Relaxed structures: TiSe2

In TiSe2, one Ti atom in 9 was replaced by V, Nb or Hf. All runs used one cell of 27 atoms, in which the atoms and the lattice relaxed.

TiSe2 (P-3m1), relaxed in HSE06+D3(BJ):
{"group": "P-3m1", "cell": {"a": 3.472, "c": 5.806}, "sites": [["Se", "2d", "1/3", "2/3", 0.7376], ["Ti", "1a", 0, 0, 0]]}

V substituting for Ti in TiSe2 (P-3m1), 1 in 9, spin-polarized, relaxed in r2SCAN+D3(BJ):
{"group": "R-3m", "cell": {"a": 10.563, "c": 18.091}, "sites": [["Se", "18h", 0.1101, 0.2203, 0.9157], ["Se", "18h", 0.1104, 0.5552, 0.9159], ["Se", "18h", 0.111, 0.5555, 0.2491], ["Ti", "6c", 0, 0, 0.3323], ["Ti", "18f", 0, 0.3304, 0], ["V", "3a", 0, 0, 0]]}

V substituting for Ti in TiSe2 (P-3m1), 1 in 9, spin-polarized, relaxed in rVV10:
{"group": "R-3m", "cell": {"a": 10.689, "c": 18.233}, "sites": [["Se", "18h", 0.1097, 0.2194, 0.9148], ["Se", "18h", 0.1106, 0.5553, 0.9149], ["Se", "18h", 0.1109, 0.5554, 0.2481], ["Ti", "6c", 0, 0, 0.3325], ["Ti", "18f", 0, 0.3309, 0], ["V", "3a", 0, 0, 0]]}

Nb substituting for Ti in TiSe2 (P-3m1), 1 in 9, relaxed in r2SCAN+D3(BJ):
{"group": "R-3m", "cell": {"a": 10.579, "c": 18.228}, "sites": [["Nb", "3a", 0, 0, 0], ["Se", "18h", 0.1083, 0.5541, 0.5814], ["Se", "18h", 0.1108, 0.5554, 0.2494], ["Se", "18h", 0.1109, 0.2219, 0.2495], ["Ti", "6c", 0, 0, 0.3343], ["Ti", "18f", 0, 0.3344, 0]]}

Nb substituting for Ti in TiSe2 (P-3m1), 1 in 9, relaxed in rVV10:
{"group": "R-3m", "cell": {"a": 10.714, "c": 18.36}, "sites": [["Nb", "3a", 0, 0, 0], ["Se", "18h", 0.1082, 0.5541, 0.5803], ["Se", "18h", 0.1108, 0.5554, 0.2484], ["Se", "18h", 0.111, 0.2219, 0.2485], ["Ti", "6c", 0, 0, 0.3343], ["Ti", "18f", 0, 0.3343, 0]]}

Nb substituting for Ti in TiSe2 (P-3m1), 1 in 9, relaxed in HSE06+D3(BJ):
{"group": "R-3m", "cell": {"a": 10.378, "c": 17.502}, "sites": [["Nb", "3a", 0, 0, 0], ["Se", "18h", 0.108, 0.554, 0.5775], ["Se", "18h", 0.1108, 0.5554, 0.2458], ["Se", "18h", 0.111, 0.222, 0.2458], ["Ti", "6c", 0, 0, 0.334], ["Ti", "18f", 0, 0.3339, 0]]}

Hf substituting for Ti in TiSe2 (P-3m1), 1 in 9, relaxed in r2SCAN+D3(BJ):
{"group": "R-3m", "cell": {"a": 10.68, "c": 18.207}, "sites": [["Hf", "3a", 0, 0, 0], ["Se", "18h", 0.1034, 0.5517, 0.5818], ["Se", "18h", 0.1107, 0.2214, 0.2503], ["Se", "18h", 0.111, 0.2221, 0.5832], ["Ti", "6c", 0, 0, 0.3345], ["Ti", "18f", 0, 0.3356, 0]]}

Hf substituting for Ti in TiSe2 (P-3m1), 1 in 9, relaxed in rVV10:
{"group": "R-3m", "cell": {"a": 10.817, "c": 18.289}, "sites": [["Hf", "3a", 0, 0, 0], ["Se", "18h", 0.1034, 0.5517, 0.5806], ["Se", "18h", 0.1107, 0.2214, 0.2491], ["Se", "18h", 0.111, 0.2221, 0.582], ["Ti", "6c", 0, 0, 0.3345], ["Ti", "18f", 0, 0.3358, 0]]}

Hf substituting for Ti in TiSe2 (P-3m1), 1 in 9, relaxed in HSE06+D3(BJ):
{"group": "R-3m", "cell": {"a": 10.509, "c": 17.486}, "sites": [["Hf", "3a", 0, 0, 0], ["Se", "18h", 0.1025, 0.5512, 0.5781], ["Se", "18h", 0.1107, 0.2215, 0.2468], ["Se", "18h", 0.111, 0.222, 0.5798], ["Ti", "6c", 0, 0, 0.3344], ["Ti", "18f", 0, 0.3355, 0]]}
